Relaxed structures: PVO3

In PVO3 at 5 GPa, every V atom was replaced by Mn, Fe or Ir. Each began in the structure of PVO3, and the atoms and the lattice relaxed at 5 GPa within its symmetry.

PVO3 (P4mm), at 5 GPa, spin-polarized, relaxed in PBEsol (VASP):
{"group": "P4mm", "cell": {"a": 3.73, "c": 3.985}, "sites": [["O", "1b", 0.5, 0.5, 0.1917], ["O", "2c", 0, 0.5, 0.7478], ["P", "1a", 0, 0, 0.939], ["V", "1b", 0.5, 0.5, 0.6021]]}

PMnO3 (P4mm), at 5 GPa, spin-polarized, relaxed in PBEsol (VASP):
{"group": "P4mm", "cell": {"a": 3.673, "c": 3.776}, "sites": [["Mn", "1b", 0.5, 0.5, 0.6343], ["O", "1b", 0.5, 0.5, 0.173], ["O", "2c", 0, 0.5, 0.7292], ["P", "1a", 0, 0, 0.9627]]}

PIrO3 (P4mm), at 5 GPa, relaxed in PBEsol (VASP):
{"group": "P4mm", "cell": {"a": 3.882, "c": 3.853}, "sites": [["Ir", "1b", 0.5, 0.5, 0.6406], ["O", "1b", 0.5, 0.5, 0.1459], ["O", "2c", 0, 0.5, 0.7386], ["P", "1a", 0, 0, 0.9648]]}
